Magnetic moments of Li2Y2Mn3O10 (I4/mmm)

The starting structure is that of Li2La2Ti3O10 (I4/mmm), with Ti replaced by Mn, and La replaced by Y.

VASP relaxed the atoms and the lattice in PBE+U, with PBE PAW potentials (Li_sv, O, Mn_pv, Y_sv), a 520 eV cutoff, Gaussian smearing of 0.05 eV, U = 3.9 eV on Mn d and 6×6×6 k-points along the computed cell's own vectors. r2SCAN was run once at that geometry, with no U, from the same starting spins. The spins are collinear and spin–orbit coupling is left out, so no moment has an orbital part. An atom's moment is the part within a sphere round it, so the atoms' moments needn't add up to the cell's. In a test, such moments on V to Ni lay typically 0.2 to 0.4 μB from measured ordered moments. In a test, a search of spin orders like the one below ended with antiparallel spins for three in four known antiferromagnets, and with parallel ones for seven in eight ferromagnets.

Computing times, on virtual CPUs of a shared server
Method | k-points | Work | Runs | Total CPU time
PBE+U (VASP) | 6×6×6 | 1 cell of 17 atoms, relaxed | 5 | 2.5 h
r2SCAN (VASP) | 6×6×6 | 1 cell of 17 atoms, fixed geometry | 1 | 40 min
A total includes any relaxation, mostly from another method's geometry, and further runs for band edges, spin states, other properties or references, whose cells and meshes can differ.

A machine-learned potential finds that the relaxed structure, once disturbed, distorts and gains about 40 meV per atom or more. In a metal, r2SCAN tends to overstate moments. The PBE+U formation energy is against the pure elements, each relaxed by the same method but with no U on Mn. It includes the fitted corrections of Wang et al. (2021) that the Materials Project uses: −0.687 eV for each O and −1.668 eV for each Mn. In a test on known compounds, such values lay typically 0.05 eV per atom from measured enthalpies, and over 0.18 in one case of ten. It doesn't show whether the crystal is stable against other compounds.

The crystal is tetragonal (I4/mmm). Its 17-atom cell in POSCAR format:
Li2Y2Mn3O10
1.0
0 -3.7498 0
-3.7498 0 0
1.8749 -1.8749 -12.9453
Li O Mn Y
2 10 3 2
Direct
0.25 0.25 0.5
0.75 0.75 0.5
0.3614 0.1386 0.2772
0.7778 0.2222 0.4444
0.2222 0.7778 0.5556
0.5 0 0
0.8614 0.6386 0.2772
0 0.5 0
0.9278 0.0722 0.1444
0.0722 0.9278 0.8556
0.1386 0.3614 0.7228
0.6386 0.8614 0.7228
0.1534 0.8466 0.6931
0.8466 0.1534 0.3069
0 0 0
0.4191 0.5809 0.1618
0.5809 0.4191 0.8382

Spin moments in μB, in the same order of atoms:
PBE+U: 0.00 0.00 −0.06 −0.01 −0.01 0.00 −0.06 0.00 −0.03 −0.03 −0.06 −0.06 3.05 3.05 2.93 0.03 0.03
r2SCAN: 0.00 0.00 0.00 0.08 0.08 0.05 0.00 0.05 0.02 0.02 0.00 0.00 2.82 2.82 2.74 0.03 0.03

Property | Method and value
Net spin moment of the 17-atom cell | PBE+U gives 9.00 μB, r2SCAN gives 9.00 μB
Formation energy | PBE+U gives −2.494 eV/atom
Volume | PBE+U gives 10.71 Å³ per atom

In PBE+U the state given has parallel spins, and no gap or one of under 0.1 eV. Its spins started with sizes of 5 μB on Mn. The crystal was first relaxed from a start with parallel spins, and two other patterns of signs were then tried at that geometry. The first state is the one given. The nearest other had antiparallel spins that don't cancel, with a net moment of 2.95 μB for this cell, and lay 2 meV per atom of Mn above it. So small a difference leaves the true order open. The relaxation kept the symmetry of the atoms and their starting spins. Any distortions of under 0.02 Å were then averaged out.